Relaxed structures: HfSn2S6

In HfSn2S6, a fraction x of the Sn atoms was replaced by Ti. Every composition used one cell of 9 atoms with 2 of these sites, and the atoms and the lattice relaxed.

HfSn2S6 (C2/m), relaxed in LDA (GPAW):
{"group": "C2/m", "cell": {"a": 12.942, "b": 3.599, "c": 8.592, "beta": 103.99}, "sites": [["Hf", "2a", 0, 0, 0], ["S", "4i", 0.0239, 0, 0.3038], ["S", "4i", 0.1393, 0.5, 0.0248], ["S", "4i", 0.1926, 0.5, 0.6402], ["Sn", "4i", 0.1656, 0.5, 0.3323]]}

HfSn2S6 (C2/m), relaxed in r2SCAN+rVV10 (VASP):
{"group": "C2/m", "cell": {"a": 13.421, "b": 3.641, "c": 8.767, "beta": 105.38}, "sites": [["Hf", "2a", 0, 0, 0], ["S", "4i", 0.0285, 0, 0.3023], ["S", "4i", 0.136, 0.5, 0.0286], ["S", "4i", 0.1962, 0.5, 0.6373], ["Sn", "4i", 0.1661, 0.5, 0.3329]]}

HfTiSnS6 (Cm), relaxed in r2SCAN+D3(BJ) (VASP):
{"group": "Cm", "cell": {"a": 13.177, "b": 3.565, "c": 8.614, "beta": 105.58}, "sites": [["Hf", "2a", 0.4955, 0.5, 0.0148], ["S", "2a", 0.0399, 0, 0.3132], ["S", "2a", 0.1358, 0.5, 0.0348], ["S", "2a", 0.1928, 0.5, 0.6214], ["S", "2a", 0.3008, 0, 0.3526], ["S", "2a", 0.3575, 0, 0.9765], ["S", "2a", 0.4742, 0.5, 0.7039], ["Sn", "2a", 0.3329, 0, 0.6628], ["Ti", "2a", 0.1707, 0.5, 0.3201]]}

HfTiSnS6 (Cm), relaxed in rev-vdW-DF2 (VASP):
{"group": "Cm", "cell": {"a": 13.107, "b": 3.569, "c": 8.613, "beta": 105.2}, "sites": [["Hf", "2a", 0.4946, 0.5, 0.0174], ["S", "2a", 0.0397, 0, 0.3156], ["S", "2a", 0.1363, 0.5, 0.0326], ["S", "2a", 0.1904, 0.5, 0.6197], ["S", "2a", 0.302, 0, 0.3493], ["S", "2a", 0.3556, 0, 0.98], ["S", "2a", 0.4771, 0.5, 0.7058], ["Sn", "2a", 0.3329, 0, 0.6628], ["Ti", "2a", 0.1714, 0.5, 0.3169]]}

HfTiSnS6 (Cm), relaxed in LDA (GPAW):
{"group": "Cm", "cell": {"a": 12.766, "b": 3.511, "c": 8.412, "beta": 104.43}, "sites": [["Hf", "2a", 0.4949, 0.5, 0.018], ["S", "2a", 0.0384, 0, 0.3187], ["S", "2a", 0.1383, 0.5, 0.0305], ["S", "2a", 0.1888, 0.5, 0.6211], ["S", "2a", 0.3034, 0, 0.3472], ["S", "2a", 0.3534, 0, 0.9816], ["S", "2a", 0.4786, 0.5, 0.7035], ["Sn", "2a", 0.333, 0, 0.6628], ["Ti", "2a", 0.1712, 0.5, 0.3168]]}

HfTiSnS6 (Cm), relaxed in r2SCAN+rVV10 (VASP):
{"group": "Cm", "cell": {"a": 13.222, "b": 3.568, "c": 8.636, "beta": 105.73}, "sites": [["Hf", "2a", 0.4957, 0.5, 0.0146], ["S", "2a", 0.0399, 0, 0.3129], ["S", "2a", 0.1358, 0.5, 0.0352], ["S", "2a", 0.1931, 0.5, 0.6214], ["S", "2a", 0.3004, 0, 0.3529], ["S", "2a", 0.3578, 0, 0.976], ["S", "2a", 0.4741, 0.5, 0.704], ["Sn", "2a", 0.3329, 0, 0.6626], ["Ti", "2a", 0.1704, 0.5, 0.3204]]}

HfTi2S6 (C2/m), relaxed in LDA (GPAW):
{"group": "C2/m", "cell": {"a": 12.519, "b": 3.409, "c": 8.052, "beta": 104.96}, "sites": [["Hf", "2a", 0, 0, 0], ["S", "4i", 0.0295, 0, 0.3186], ["S", "4i", 0.1482, 0.5, 0.0323], ["S", "4i", 0.1936, 0.5, 0.6412], ["Ti", "4i", 0.1683, 0.5, 0.3395]]}
